Relaxed structures: Pd5Zn4Al

In Pd5Zn4Al, every Pd atom was replaced by Rh, Ag or Au. Each began in the structure of Pd5Zn4Al, and the atoms and the lattice relaxed within its symmetry.

Pd5Zn4Al (P4/mmm), relaxed in PBEsol:
{"group": "P4/mmm", "cell": {"a": 3.094, "c": 14.391}, "sites": [["Al", "1d", 0.5, 0.5, 0.5], ["Pd", "1a", 0, 0, 0], ["Pd", "2g", 0, 0, 0.2], ["Pd", "2g", 0, 0, 0.4018], ["Zn", "2h", 0.5, 0.5, 0.0997], ["Zn", "2h", 0.5, 0.5, 0.2979]]}

Pd5Zn4Al (P4/mmm), relaxed in r2SCAN+SOC:
{"group": "P4/mmm", "cell": {"a": 3.1, "c": 14.54}, "sites": [["Al", "1d", 0.5, 0.5, 0.5], ["Pd", "1a", 0, 0, 0], ["Pd", "2g", 0, 0, 0.2001], ["Pd", "2g", 0, 0, 0.4021], ["Zn", "2h", 0.5, 0.5, 0.0997], ["Zn", "2h", 0.5, 0.5, 0.2981]]}

Rh5Zn4Al (P4/mmm), relaxed in PBEsol:
{"group": "P4/mmm", "cell": {"a": 2.971, "c": 14.866}, "sites": [["Al", "1d", 0.5, 0.5, 0.5], ["Rh", "1a", 0, 0, 0], ["Rh", "2g", 0, 0, 0.2005], ["Rh", "2g", 0, 0, 0.4022], ["Zn", "2h", 0.5, 0.5, 0.1001], ["Zn", "2h", 0.5, 0.5, 0.2988]]}

Rh5Zn4Al (P4/mmm), relaxed in r2SCAN+SOC:
{"group": "P4/mmm", "cell": {"a": 2.981, "c": 14.932}, "sites": [["Al", "1d", 0.5, 0.5, 0.5], ["Rh", "1a", 0, 0, 0], ["Rh", "2g", 0, 0, 0.2007], ["Rh", "2g", 0, 0, 0.4026], ["Zn", "2h", 0.5, 0.5, 0.1002], ["Zn", "2h", 0.5, 0.5, 0.2991]]}

Ag5Zn4Al (P4/mmm), unstable to distortion according to a learned potential, relaxed in PBEsol:
{"group": "P4/mmm", "cell": {"a": 3.083, "c": 16.094}, "sites": [["Ag", "1a", 0, 0, 0], ["Ag", "2g", 0, 0, 0.1982], ["Ag", "2g", 0, 0, 0.3981], ["Al", "1d", 0.5, 0.5, 0.5], ["Zn", "2h", 0.5, 0.5, 0.0988], ["Zn", "2h", 0.5, 0.5, 0.2964]]}

Ag5Zn4Al (P4/mmm), unstable to distortion according to a learned potential, relaxed in r2SCAN+SOC:
{"group": "P4/mmm", "cell": {"a": 3.093, "c": 16.305}, "sites": [["Ag", "1a", 0, 0, 0], ["Ag", "2g", 0, 0, 0.1984], ["Ag", "2g", 0, 0, 0.3982], ["Al", "1d", 0.5, 0.5, 0.5], ["Zn", "2h", 0.5, 0.5, 0.0989], ["Zn", "2h", 0.5, 0.5, 0.2965]]}

Au5Zn4Al (P4/mmm), relaxed in r2SCAN:
{"group": "P4/mmm", "cell": {"a": 3.122, "c": 16.095}, "sites": [["Al", "1d", 0.5, 0.5, 0.5], ["Au", "1a", 0, 0, 0], ["Au", "2g", 0, 0, 0.1998], ["Au", "2g", 0, 0, 0.4021], ["Zn", "2h", 0.5, 0.5, 0.0995], ["Zn", "2h", 0.5, 0.5, 0.2982]]}

Au5Zn4Al (P4/mmm), relaxed in PBEsol:
{"group": "P4/mmm", "cell": {"a": 3.111, "c": 15.935}, "sites": [["Al", "1d", 0.5, 0.5, 0.5], ["Au", "1a", 0, 0, 0], ["Au", "2g", 0, 0, 0.1994], ["Au", "2g", 0, 0, 0.4015], ["Zn", "2h", 0.5, 0.5, 0.0994], ["Zn", "2h", 0.5, 0.5, 0.2977]]}

Au5Zn4Al (P4/mmm), relaxed in r2SCAN+SOC:
{"group": "P4/mmm", "cell": {"a": 3.116, "c": 16.058}, "sites": [["Al", "1d", 0.5, 0.5, 0.5], ["Au", "1a", 0, 0, 0], ["Au", "2g", 0, 0, 0.1998], ["Au", "2g", 0, 0, 0.4023], ["Zn", "2h", 0.5, 0.5, 0.0995], ["Zn", "2h", 0.5, 0.5, 0.2983]]}

Au5Zn4Al (P4/mmm), held on the lattice of Pd5Zn4Al, relaxed in r2SCAN:
{"group": "P4/mmm", "cell": {"a": 3.1, "c": 14.539}, "sites": [["Al", "1d", 0.5, 0.5, 0.5], ["Au", "1a", 0, 0, 0], ["Au", "2g", 0, 0, 0.1996], ["Au", "2g", 0, 0, 0.401], ["Zn", "2h", 0.5, 0.5, 0.0994], ["Zn", "2h", 0.5, 0.5, 0.2984]]}

Au5Zn4Al (P4/mmm), held on the lattice of Pd5Zn4Al, relaxed in PBEsol:
{"group": "P4/mmm", "cell": {"a": 3.094, "c": 14.392}, "sites": [["Al", "1d", 0.5, 0.5, 0.5], ["Au", "1a", 0, 0, 0], ["Au", "2g", 0, 0, 0.1993], ["Au", "2g", 0, 0, 0.4006], ["Zn", "2h", 0.5, 0.5, 0.0993], ["Zn", "2h", 0.5, 0.5, 0.2981]]}

Au5Zn4Al (P4/mmm), held on the lattice of Pd5Zn4Al, relaxed in r2SCAN+SOC:
{"group": "P4/mmm", "cell": {"a": 3.1, "c": 14.539}, "sites": [["Al", "1d", 0.5, 0.5, 0.5], ["Au", "1a", 0, 0, 0], ["Au", "2g", 0, 0, 0.1995], ["Au", "2g", 0, 0, 0.4011], ["Zn", "2h", 0.5, 0.5, 0.0994], ["Zn", "2h", 0.5, 0.5, 0.2985]]}
